Crystal record: ErSb2O4Cl (P4/mmm)

ErSb2O4Cl was modelled from HoBi2O4Cl (P4/mmm) by replacing Bi by Sb, then replacing Ho by Er.

Method
The geometry is from PBEsol (VASP, 520 eV cutoff) under symmetry constraints. Single-point runs followed with the hybrid HSE06 (our DFT code).

Computing times, on virtual CPUs of a shared AMD EPYC server
Method | k-points | One run
PBEsol (VASP) | 7×7×3 | not given
r2SCAN (our DFT code) | 7×7×3 | 88 s on 1 CPU
r2SCAN+SOC (VASP) | 7×7×3 | not given
TASK (VASP) | 7×7×3 | not given
HSE06 (our DFT code) | 4×4×2 | 2.5 min on 2 CPUs
revPBE0 (our DFT code) | 4×4×2 | 2.5 min on 1 CPU
One run is the wall time to compute the 8-atom cell from scratch, at fixed geometry with those k-points, plus any analysis of its bands, orbitals and charges, which differs between methods.

Spin-orbit coupling is left out of the properties listed below, though the crystal holds Sb. PBEsol: Without U the 4f levels lie too near the Fermi level. HSE06: An open 4f shell can settle in one of several states, which need not be the lowest. The spins were started parallel, and another order may lie lower. A review of the runs doubts the band gap from r2SCAN (our DFT code) and BLYP+U (our DFT code), as the run may have ended in a false, metastable or unconverged electronic or spin state.

Structure
The crystal is tetragonal (P4/mmm). Its primitive cell in extended XYZ format, in Å:
8
Lattice="3.7418 0 0 0 3.7418 0 0 0 8.6225" pbc="T T T"
O 0 1.871 1.392
O 0 1.871 7.23
O 1.871 0 1.392
O 1.871 0 7.23
Cl 0 0 4.311
Er 0 0 0
Sb 1.871 1.871 2.454
Sb 1.871 1.871 6.168

Properties
Band gap (eV): PBEsol gives 0.34, HSE06 gives 1.76
Formation energy (eV/atom): PBEsol gives −2.078
Spin moment per atom (μB): PBEsol gives 0.38, HSE06 gives 0.38
Volume per atom (Å³): PBEsol gives 15.09

In PBEsol the conduction edge is mainly Er f. BLYP+U in our DFT code disagrees on the volume per atom, giving 17.06 Å³. revPBE0 typically makes a semiconductor's gap 0.6 eV too wide. The hybrid revPBE0 in our DFT code disagrees on the band gap, giving 2.49 eV.

Experiment
A sample of this composition has been made, with a cell that fits P4212 (quoted by Locke et al., 2022).

Stability
At 0 K, the machine-learned potential MACE-MPA-0 finds no imaginary vibration in a supercell of 32 atoms.